Relaxed structures: In2Ga3AsSb4

Films of In2Ga3AsSb4 with (11-20) faces were cut to different thicknesses. Each has the bulk's composition, and bare surfaces. Indices refer to the conventional cell of the ordered crystal (R3m). The in-plane lattice was held at the bulk's, and all atoms relaxed.

The (11-20) surface of In2Ga3AsSb4 (R3m), 4.4 Å film, relaxed in r2SCAN:
20
Lattice="18.1409 0.0013 0 -1.0643 7.5354 0 0 0 15.188" pbc="T T F"
Sb 9.324 2.777 6.031
Sb 12.78 5.944 6.228
As 16.788 1.288 6.315
Sb 2.042 4.308 6.253
Sb 5.206 7.262 6.254
Ga 7.08 2.056 7.219
Ga 14.659 0.687 7.302
In -0.462 3.542 7.32
In 10.285 5.117 7.281
Ga 2.88 6.587 7.301
In 10.817 1.35 7.907
Ga 3.412 2.819 7.887
Ga 14.127 4.455 7.886
In -0.994 7.31 7.868
Ga 6.548 5.824 7.969
Sb 2.574 0.54 8.935
Sb 5.738 3.494 8.934
As 16.255 5.056 8.873
Sb 13.312 2.176 8.96
Sb 8.792 6.544 9.157

The (11-20) surface of In2Ga3AsSb4 (R3m), 4.4 Å film, relaxed in PBEsol:
20
Lattice="18.0636 0.0016 0 -1.0597 7.5052 0 0 0 15.188" pbc="T T F"
Sb 9.284 2.766 6.036
Sb 2.026 4.302 6.242
Sb 12.721 5.925 6.219
Sb 5.176 7.24 6.245
As 16.719 1.276 6.304
Ga 7.054 2.046 7.238
Ga 14.598 0.681 7.317
In -0.456 3.521 7.322
In 10.25 5.09 7.292
Ga 2.867 6.562 7.316
In 10.779 1.337 7.896
Ga 3.397 2.81 7.872
Ga 14.068 4.434 7.871
Ga 6.524 5.798 7.95
In -0.986 7.274 7.866
Sb 2.556 0.549 8.946
Sb 5.706 3.488 8.943
As 16.189 5.029 8.885
Sb 13.251 2.172 8.969
Sb 8.754 6.518 9.152

The (11-20) surface of In2Ga3AsSb4 (R3m), 6.6 Å film, relaxed in r2SCAN:
30
Lattice="18.1409 0.0013 0 -1.0643 7.5354 0 0 0 17.3761" pbc="T T F"
Sb 9.503 2.532 6.069
As 16.967 1.112 6.316
Sb 2.219 4.135 6.268
Sb 13.052 5.682 6.268
Sb 5.323 7.14 6.276
In 10.334 5.113 6.795
Ga 7.054 2.085 6.92
In -0.476 3.575 6.924
Ga 14.693 0.629 6.963
Ga 2.836 6.607 6.96
In 17.834 0.157 8.688
Sb 2.536 0.56 8.688
In 10.444 1.769 8.688
Sb 13.308 2.11 8.688
Ga 3.029 3.228 8.688
Sb 5.709 3.555 8.688
Ga 13.835 4.768 8.688
As 16.315 5.04 8.688
Ga 6.132 6.227 8.688
Sb 8.801 6.534 8.688
Ga 14.693 0.629 10.413
Ga 2.836 6.607 10.416
Ga 7.054 2.085 10.456
In -0.476 3.575 10.452
In 10.334 5.113 10.581
As 16.967 1.112 11.06
Sb 2.219 4.135 11.108
Sb 13.052 5.682 11.108
Sb 5.323 7.14 11.1
Sb 9.503 2.532 11.307

The (11-20) surface of In2Ga3AsSb4 (R3m), 6.6 Å film, relaxed in PBEsol:
30
Lattice="18.0636 0.0016 0 -1.0597 7.5052 0 0 0 17.3761" pbc="T T F"
Sb 9.469 2.512 6.078
As 16.902 1.094 6.313
Sb 2.221 4.115 6.269
Sb 13.002 5.652 6.274
Sb 5.305 7.111 6.276
In 10.297 5.082 6.825
Ga 7.027 2.078 6.941
In -0.46 3.547 6.943
Ga 14.628 0.623 6.986
Ga 2.824 6.582 6.98
In 17.742 0.163 8.688
Sb 2.512 0.573 8.688
In 10.386 1.774 8.688
Sb 13.239 2.114 8.688
Ga 3.003 3.235 8.688
Sb 5.677 3.556 8.688
Ga 13.768 4.763 8.688
As 16.248 5.019 8.688
Ga 6.083 6.225 8.688
Sb 8.752 6.513 8.688
Ga 14.628 0.623 10.39
Ga 7.027 2.078 10.435
In -0.46 3.547 10.433
Ga 2.824 6.582 10.396
In 10.297 5.082 10.551
As 16.902 1.094 11.064
Sb 2.221 4.115 11.107
Sb 13.002 5.652 11.103
Sb 5.305 7.111 11.1
Sb 9.469 2.512 11.299

The (11-20) surface of In2Ga3AsSb4 (R3m), 8.8 Å film, relaxed in r2SCAN:
40
Lattice="18.1409 0.0013 0 -1.0643 7.5354 0 0 0 19.5641" pbc="T T F"
Sb 9.467 2.56 5.923
Sb 13.062 5.687 6.244
As 16.983 1.126 6.31
Sb 2.197 4.137 6.266
Sb 5.336 7.123 6.261
In 10.379 5.041 6.879
Ga 7.103 2.039 6.982
Ga 14.746 0.592 7.053
In -0.442 3.535 7.098
Ga 2.892 6.554 7.069
In 10.548 1.665 8.407
In 17.923 0.082 8.569
Ga 3.119 3.131 8.568
Ga 13.879 4.685 8.586
Ga 6.241 6.125 8.577
Sb 13.36 2.052 8.742
Sb 5.766 3.485 8.746
Sb 2.606 0.498 8.769
As 16.329 5.005 8.789
Sb 8.876 6.478 8.751
As 16.862 1.238 10.776
Sb 9.408 2.711 10.813
Sb 2.074 4.266 10.795
Sb 12.828 5.82 10.822
Sb 5.234 7.253 10.818
Ga 14.411 0.917 10.978
Ga 6.773 2.357 10.987
In 17.391 3.85 10.996
Ga 2.586 6.899 10.996
In 10.016 5.433 11.157
Ga 3.425 2.786 12.495
Ga 14.214 4.36 12.512
In -0.975 7.303 12.467
Ga 6.571 5.806 12.583
In 10.911 1.273 12.685
Sb 2.729 0.369 13.298
Sb 13.594 1.92 13.32
Sb 5.868 3.355 13.303
As 16.451 4.893 13.254
Sb 8.934 6.328 13.641

The (11-20) surface of In2Ga3AsSb4 (R3m), 8.8 Å film, relaxed in PBEsol:
40
Lattice="18.0636 0.0016 0 -1.0597 7.5052 0 0 0 19.5641" pbc="T T F"
Sb 9.428 2.55 5.927
Sb 13.005 5.663 6.249
As 16.918 1.115 6.311
Sb 2.187 4.122 6.27
Sb 5.318 7.097 6.261
In 10.342 5.007 6.92
Ga 7.082 2.029 7.012
Ga 14.686 0.585 7.083
In -0.431 3.51 7.131
Ga 2.887 6.524 7.097
In 10.499 1.659 8.398
In 17.846 0.083 8.572
Ga 3.1 3.127 8.567
Ga 13.808 4.671 8.586
Ga 6.208 6.106 8.573
Sb 2.592 0.503 8.783
Sb 13.295 2.049 8.757
Sb 5.739 3.477 8.762
As 16.256 4.987 8.8
Sb 8.836 6.452 8.772
As 16.785 1.234 10.764
Sb 9.366 2.7 10.792
Sb 2.062 4.256 10.781
Sb 12.765 5.801 10.807
Sb 5.209 7.23 10.802
Ga 14.338 0.918 10.978
Ga 6.738 2.354 10.991
In 17.316 3.836 10.992
Ga 2.57 6.879 10.997
In 9.969 5.411 11.166
In -0.961 7.263 12.433
Ga 3.417 2.772 12.467
Ga 14.156 4.338 12.481
In 10.872 1.255 12.644
Ga 6.552 5.782 12.552
Sb 2.717 0.369 13.295
Sb 13.535 1.911 13.315
Sb 5.848 3.344 13.303
As 16.388 4.868 13.253
Sb 8.898 6.303 13.637
